Relaxed structures: MgSiN2

Films of MgSiN2 with (100) faces were cut to different thicknesses. Each has the bulk's composition, and bare surfaces. The in-plane lattice was held at the bulk's, and all atoms relaxed.

The (100) surface of MgSiN2 (Pna21), 5.3 Å film, relaxed in PBE (VASP):
16
Lattice="6.4946 0 0 0 5.0272 0 0 0 16.8169" pbc="T T F"
N 5.522 0.471 6.631
Mg 5.628 2.49 6.683
N 2.626 0.813 6.882
Si 2.476 2.431 7.204
Mg 0.828 0.036 7.295
N 3.875 3.327 7.339
Si 4.091 0.046 7.384
N 0.932 2.994 7.586
N 4.179 0.48 9.23
Si 0.844 2.559 9.433
N 0.628 0.813 9.478
Mg 4.075 2.549 9.522
Si 5.724 4.945 9.613
N 5.873 3.327 9.935
Mg 2.38 5.004 10.134
N 2.275 2.985 10.186

The (100) surface of MgSiN2 (Pna21), 8.0 Å film, relaxed in PBE (VASP):
24
Lattice="6.4946 0 0 0 5.0272 0 0 0 19.4713" pbc="T T F"
N 5.513 0.483 6.54
Mg 5.646 2.497 6.611
N 2.617 0.783 6.946
Si 2.492 2.416 7.153
N 3.891 3.313 7.35
Mg 0.754 0.066 7.411
Si 4.145 0.054 7.416
N 0.968 3.003 7.637
N 4.243 0.431 9.214
N 0.601 0.784 9.443
Si 0.794 2.517 9.391
Mg 4.107 2.565 9.398
N 5.893 3.298 10.028
Si 5.7 0.004 10.081
Mg 2.388 0.051 10.074
N 2.252 2.945 10.257
N 5.527 0.49 11.834
N 2.603 0.799 12.122
Si 2.349 2.567 12.055
Mg 5.741 2.58 12.06
Si 4.003 4.93 12.318
N 3.878 3.296 12.525
N 0.981 2.997 12.932
Mg 0.848 5.011 12.86

The (100) surface of MgSiN2 (Pna21), 10.6 Å film, relaxed in PBE (VASP):
32
Lattice="6.4946 0 0 0 5.0272 0 0 0 22.1257" pbc="T T F"
N 5.522 0.477 6.535
Mg 5.648 2.495 6.602
N 2.611 0.78 6.925
Si 2.484 2.412 7.134
N 3.883 3.312 7.337
Mg 0.752 0.067 7.445
Si 4.145 0.057 7.405
N 0.968 2.995 7.655
N 4.24 0.437 9.187
Si 0.783 2.508 9.401
Mg 4.096 2.566 9.364
N 0.605 0.775 9.487
N 5.878 3.294 10.033
Si 5.666 0.011 10.114
Mg 2.439 0.061 10.133
N 2.236 2.968 10.289
N 5.483 0.454 11.836
Si 2.418 2.525 12.011
Mg 5.687 2.574 11.993
N 2.631 0.781 12.093
N 3.852 3.289 12.639
Si 4.031 5.021 12.725
Mg 0.849 0.052 12.762
N 0.993 2.95 12.939
N 4.215 0.482 14.47
Si 0.897 2.571 14.72
Mg 3.999 2.581 14.68
N 0.636 0.798 14.789
Si 5.731 4.925 14.992
N 5.858 3.293 15.2
Mg 2.401 5.009 15.524
N 2.275 2.991 15.591

The (100) surface of MgSiN2 (Pna21), 13.3 Å film, relaxed in PBE (VASP):
40
Lattice="6.4946 0 0 0 5.0272 0 0 0 24.7801" pbc="T T F"
N 5.531 0.475 6.539
Mg 5.658 2.493 6.604
N 2.618 0.777 6.91
Si 2.493 2.408 7.126
N 3.891 3.309 7.334
Mg 0.763 0.065 7.446
Si 4.148 0.055 7.402
N 0.981 2.994 7.656
N 4.236 0.434 9.184
Si 0.793 2.506 9.398
Mg 4.099 2.566 9.36
N 0.613 0.775 9.484
N 5.885 3.296 10.025
Si 5.668 0.016 10.108
Mg 2.443 0.062 10.166
N 2.24 2.962 10.304
N 5.482 0.462 11.818
Si 2.434 2.516 12.019
Mg 5.7 2.575 11.97
N 2.627 0.774 12.135
N 3.868 3.287 12.645
Si 4.061 0.003 12.761
Mg 0.794 0.061 12.81
N 1.013 2.976 12.962
N 4.255 0.448 14.477
Mg 4.052 2.576 14.614
Si 0.827 2.529 14.672
N 0.609 0.783 14.755
N 5.881 3.288 15.296
Mg 2.396 0.052 15.421
Si 5.702 5.019 15.382
N 2.258 2.948 15.596
N 5.514 0.48 17.124
Mg 5.731 2.579 17.334
N 2.604 0.795 17.446
Si 2.346 2.569 17.378
Si 4.002 4.922 17.654
N 3.877 3.291 17.87
N 0.963 2.988 18.241
Mg 0.837 5.006 18.176
